Computed properties of Y3BiO2S4 (Cm)

This crystal was derived from Bi2OS2 (Ibam) by replacing 75% of the Bi by Y in an ordered pattern.

How was it computed?
We optimised the atoms and lattice with plane-wave r2SCAN, keeping the symmetry. We then ran the hybrid HSE06 on the result. For comparison we relaxed it with PBEsol.

Computing times, on virtual CPUs of a shared AMD EPYC server
Method | k-points | One run
r2SCAN | 6×6×6 | 2.1 min on 1 CPU
PBEsol | 6×6×6 | 88 s on 1 CPU
r2SCAN+D3(BJ) | 6×6×6 | 94 s on 1 CPU
HSE06 | 3×3×3 | 66 s on 1 CPU
One run is the wall time to compute the 10-atom cell from scratch, at fixed geometry with those k-points, plus any analysis of its bands, orbitals and charges, which differs between methods.

Spin-orbit coupling is left out of the properties listed below, though the crystal holds Bi. The formation energy's elemental references include the S8 molecule.

Where are the atoms?
The crystal is monoclinic (Cm). Its primitive cell in POSCAR format:
Y3BiO2S4
1.0
-3.3651 2.8069 -5.3401
3.3651 2.8069 5.3401
3.3099 -2.8069 -5.3057
O S Y Bi
2 4 3 1
Direct
0.7518 0.7396 0.9997
0.2601 0.2479 0.9997
0.8525 0.6501 0.5027
0.1459 0.3586 0.5045
0.6375 0.1337 0.7712
0.3543 0.8589 0.2131
0.6012 0.714 0.3152
0.3986 0.2882 0.6869
0.1012 0.7847 0.8859
0.8968 0.2244 0.1211

What is known of its stability?
At 0 K, r2SCAN finds no imaginary vibration at the zone centre.

What does the calculation predict?
Property | Method and value
Band gap (eV) | r2SCAN gives 2.01, HSE06 gives 2.56, PBEsol gives 1.46
Formation energy (eV/atom) | r2SCAN gives −2.363, PBEsol gives −2.171
Volume per atom (Å³) | r2SCAN gives 19.95, PBEsol gives 19.38
Mean static permittivity | r2SCAN gives 39.5, PBEsol gives 30.6
Bulk modulus (GPa) | PBEsol gives 93
Harmonic-mean electron mass (m_e) | r2SCAN gives 0.525, PBEsol gives 0.516

In r2SCAN the gap is indirect; the valence edge is mainly S p; the conduction edge is mainly Y d.